Relaxed structures: AuBi2Sb

One point defect at a time was put into AuBi2Sb: Sb vacancy; Bi vacancy. The perfect cell has 28 atoms. Its lattice was held, and the atoms relaxed.

A neutral Sb vacancy in AuBi2Sb (R-3m), 28-atom cell, relaxed in r2SCAN:
{"group": "R-3", "cell": {"a": 11.469, "c": 21.012}, "sites": [["Au", "3a", 0, 0, 0], ["Au", "18f", 0.0488, 0.8103, 0.6658], ["Bi", "6c", 0, 0, 0.258], ["Bi", "18f", 0.0455, 0.8001, 0.401], ["Bi", "18f", 0.0486, 0.8138, 0.9233], ["Sb", "18f", 0.0473, 0.8078, 0.1669]]}

A neutral Sb vacancy in AuBi2Sb (R-3m), 28-atom cell, relaxed in PBEsol:
{"group": "R-3", "cell": {"a": 11.369, "c": 20.805}, "sites": [["Au", "3b", 0, 0, 0.5], ["Au", "18f", 0.0481, 0.2385, 0.1651], ["Bi", "6c", 0, 0, 0.2399], ["Bi", "18f", 0.0462, 0.2448, 0.9022], ["Bi", "18f", 0.0492, 0.2365, 0.4246], ["Sb", "18f", 0.0482, 0.2392, 0.6671]]}

A neutral Bi vacancy in AuBi2Sb (R-3m), 28-atom cell, relaxed in r2SCAN:
{"group": "R3", "cell": {"a": 11.469, "c": 21.012}, "sites": [["Au", "3a", 0, 0, 0.7193], ["Au", "9b", 0.0662, 0.8159, 0.3851], ["Au", "9b", 0.1698, 0.4748, 0.6921], ["Bi", "3a", 0, 0, 0.4639], ["Bi", "9b", 0.0427, 0.8156, 0.6402], ["Bi", "9b", 0.0494, 0.8077, 0.1133], ["Bi", "9b", 0.0976, 0.4278, 0.4393], ["Bi", "9b", 0.1688, 0.4487, 0.9763], ["Sb", "3a", 0, 0, 0.2062], ["Sb", "9b", 0.0306, 0.8643, 0.9206], ["Sb", "9b", 0.1373, 0.4205, 0.212]]}

A neutral Bi vacancy in AuBi2Sb (R-3m), 28-atom cell, relaxed in PBEsol:
{"group": "R3", "cell": {"a": 11.369, "c": 20.805}, "sites": [["Au", "3a", 0, 0, 0.2809], ["Au", "9b", 0.0222, 0.1703, 0.9764], ["Au", "9b", 0.1488, 0.7344, 0.2789], ["Bi", "3a", 0, 0, 0.5385], ["Bi", "9b", 0.0546, 0.2261, 0.6878], ["Bi", "9b", 0.0982, 0.4226, 0.8939], ["Bi", "9b", 0.1343, 0.7051, 0.5502], ["Bi", "9b", 0.1467, 0.7114, 0.0268], ["Sb", "3a", 0, 0, 0.7889], ["Sb", "9b", 0.0501, 0.2487, 0.453], ["Sb", "9b", 0.1698, 0.1374, 0.0882]]}
